Relaxed structures: Sr4Ti3O10

The amount of N in Sr4Ti3O10 was varied, by putting it in place of one O atom (site 1 of 4) in cells of 34 and 17 atoms. In each cell the atoms and the lattice relaxed.

Sr4Ti3O10 (I4/mmm), relaxed in PBEsol (Quantum ESPRESSO):
{"group": "I4/mmm", "cell": {"a": 3.89, "c": 27.99}, "sites": [["O", "4c", 0, 0.5, 0], ["O", "4e", 0, 0, 0.0696], ["O", "4e", 0, 0, 0.2098], ["O", "8g", 0, 0.5, 0.1391], ["Sr", "4e", 0, 0, 0.2977], ["Sr", "4e", 0, 0, 0.4315], ["Ti", "2a", 0, 0, 0], ["Ti", "4e", 0, 0, 0.1404]]}

N substituting for O (site 1 of 4) in Sr4Ti3O10 (I4/mmm), 5% N, spin-polarized, relaxed in PBEsol (Quantum ESPRESSO):
34
Lattice="-3.8994 3.9071 0 -3.8994 -3.9071 0 -1.9497 -1.9535 13.9886" pbc="T T T"
O -3.899 -1.954 0.061
Sr -5.834 -1.954 1.92
Sr -1.964 -1.953 1.92
O -7.794 -0.061 1.938
O -3.904 0.061 1.938
O -3.899 -1.954 3.845
Ti -7.8 -0.005 3.93
O -5.849 0 3.904
Ti -3.898 0.005 3.93
O -1.95 0 3.889
N -3.899 1.954 3.893
Sr -5.821 -1.954 5.66
Sr -1.978 -1.953 5.66
O -3.911 -3.91 5.878
O -3.888 0.002 5.878
O -5.846 -1.915 8.128
O -5.852 1.915 8.128
Sr -7.786 -0.005 8.337
Sr -3.912 0.005 8.337
O -5.849 -3.907 10.056
O -7.799 -1.954 10.098
Ti -5.847 -1.956 10.061
O -3.899 -1.954 10.102
Ti -1.951 -1.951 10.061
O -5.849 0 10.146
O -5.85 -2.013 12.042
O -1.949 -1.894 12.042
Sr -3.904 -3.908 12.073
Sr -3.894 0 12.073
O -5.849 0 13.923
O -7.799 -1.954 13.98
O -3.899 -1.954 13.983
Ti -5.85 -1.948 13.984
Ti -5.849 1.949 13.984

N substituting for O (site 1 of 4) in Sr4Ti3O10 (I4/mmm), 10% N, spin-polarized, relaxed in PBEsol (Quantum ESPRESSO):
17
Lattice="0 -3.9039 0 -3.896 0 0 1.948 -1.952 -14.0431" pbc="T T T"
Sr 0 -3.904 -12.135
O -1.948 -1.952 -12.107
N -1.948 -3.904 -10.148
Ti -1.948 -1.952 -10.109
O 0 -1.952 -10.149
Sr 0 -3.904 -8.335
O -1.948 -1.952 -8.136
O 0 -3.904 -5.868
Sr -1.948 -1.952 -5.673
O -1.948 -3.904 -3.898
Ti 0 -3.904 -3.94
O 0 -1.952 -3.894
O 0 -3.904 -1.952
Sr -1.948 -1.952 -1.928
O -1.948 -3.904 -0.018
Ti 0 -3.904 -0.014
O 0 -1.952 0.001
